Relaxed structures: Na3AsS4

Biaxial strain was applied to Na3AsS4 in the (100) plane. Positive strain is tensile. Indices refer to the conventional cell of the ordered crystal (P-421c). The atoms and the rest of the lattice relaxed, so that the only stress is the imposed one.

Na3AsS4 (P-421c), -2.4% biaxial strain in the (100) plane, relaxed in PBE (GPAW):
{"group": "P2_12_12", "cell": {"a": 6.927, "b": 7.21, "c": 7.036}, "sites": [["As", "2a", 0, 0, 0.2494], ["Na", "2a", 0, 0, 0.7491], ["Na", "2b", 0, 0.5, 0.19], ["Na", "2b", 0, 0.5, 0.6917], ["S", "4c", 0.1671, 0.808, 0.4286], ["S", "4c", 0.198, 0.1633, 0.0705]]}

Na3AsS4 (P-421c), -1.2% biaxial strain in the (100) plane, relaxed in PBE (GPAW):
{"group": "P2_12_12", "cell": {"a": 7.012, "b": 7.15, "c": 7.123}, "sites": [["As", "2a", 0, 0, 0.2497], ["Na", "2a", 0, 0, 0.7495], ["Na", "2b", 0, 0.5, 0.1832], ["Na", "2b", 0, 0.5, 0.6843], ["S", "4c", 0.1644, 0.8056, 0.4266], ["S", "4c", 0.1974, 0.1626, 0.0729]]}

Na3AsS4 (P-421c), +1.2% biaxial strain in the (100) plane, relaxed in PBE (GPAW):
{"group": "P2_12_12", "cell": {"a": 7.049, "b": 7.183, "c": 7.296}, "sites": [["As", "2a", 0, 0, 0.2496], ["Na", "2a", 0, 0, 0.7491], ["Na", "2b", 0, 0.5, 0.1718], ["Na", "2b", 0, 0.5, 0.6736], ["S", "4c", 0.1618, 0.1952, 0.4226], ["S", "4c", 0.1981, 0.8398, 0.0769]]}

Na3AsS4 (P-421c), +2.4% biaxial strain in the (100) plane, relaxed in PBE (GPAW):
{"group": "P2_12_12", "cell": {"a": 7.008, "b": 7.268, "c": 7.382}, "sites": [["As", "2a", 0, 0, 0.2492], ["Na", "2a", 0, 0, 0.7479], ["Na", "2b", 0, 0.5, 0.1649], ["Na", "2b", 0, 0.5, 0.6693], ["S", "4c", 0.1614, 0.1939, 0.4203], ["S", "4c", 0.1995, 0.8415, 0.0785]]}

Na3AsS4 (P-421c), +2.4% biaxial strain in the (100) plane, other dimensions held, relaxed in PBE (GPAW):
{"group": "P2_12_12", "cell": {"a": 7.098, "b": 7.268, "c": 7.382}, "sites": [["As", "2a", 0, 0, 0.2495], ["Na", "2a", 0, 0, 0.7487], ["Na", "2b", 0, 0.5, 0.1625], ["Na", "2b", 0, 0.5, 0.6657], ["S", "4c", 0.1602, 0.1935, 0.4206], ["S", "4c", 0.1973, 0.8418, 0.0787]]}
